Relaxed structures: SnPbGe2P2As2

In SnPbGe2P2As2, every Ge atom was replaced by Si or Ga. Each began in the structure of SnPbGe2P2As2, and the atoms and the lattice relaxed within its symmetry.

SnPbGe2P2As2 (Cm), relaxed in PBEsol:
{"group": "Cm", "cell": {"a": 7.038, "b": 3.75, "c": 25.936, "beta": 95.12}, "sites": [["As", "2a", 0.3152, 0.5, 0.8087], ["As", "2a", 0.3163, 0.5, 0.312], ["As", "2a", 0.3199, 0, 0.0526], ["As", "2a", 0.3232, 0, 0.5687], ["Ge", "2a", 0.2458, 0, 0.8758], ["Ge", "2a", 0.248, 0.5, 0.631], ["Ge", "2a", 0.2591, 0.5, 0.1225], ["Ge", "2a", 0.2692, 0, 0.3782], ["P", "2a", 0.0625, 0, 0.6792], ["P", "2a", 0.0629, 0.5, 0.9226], ["P", "2a", 0.0844, 0, 0.1661], ["P", "2a", 0.091, 0.5, 0.4227], ["Pb", "2a", 0.4874, 0, 0.2445], ["Pb", "2a", 0.4949, 0.5, 0.5004], ["Sn", "2a", 0.4893, 0, 0.7486], ["Sn", "2a", 0.4931, 0.5, 0.9934]]}

SnPbSi2P2As2 (Cm), held on the lattice of SnPbGe2P2As2, relaxed in PBEsol:
{"group": "Cm", "cell": {"a": 7.039, "b": 3.749, "c": 25.936, "beta": 95.11}, "sites": [["As", "2a", 0.3116, 0.5, 0.8124], ["As", "2a", 0.3121, 0.5, 0.3154], ["As", "2a", 0.315, 0, 0.0548], ["As", "2a", 0.3203, 0, 0.5736], ["P", "2a", 0.0643, 0, 0.6767], ["P", "2a", 0.0668, 0.5, 0.9187], ["P", "2a", 0.0835, 0, 0.1608], ["P", "2a", 0.0891, 0.5, 0.4191], ["Pb", "2a", 0.4862, 0, 0.2446], ["Pb", "2a", 0.4953, 0.5, 0.5018], ["Si", "2a", 0.2528, 0, 0.8758], ["Si", "2a", 0.2529, 0.5, 0.6327], ["Si", "2a", 0.2613, 0.5, 0.1206], ["Si", "2a", 0.2702, 0, 0.3781], ["Sn", "2a", 0.4892, 0, 0.7494], ["Sn", "2a", 0.4913, 0.5, 0.9926]]}
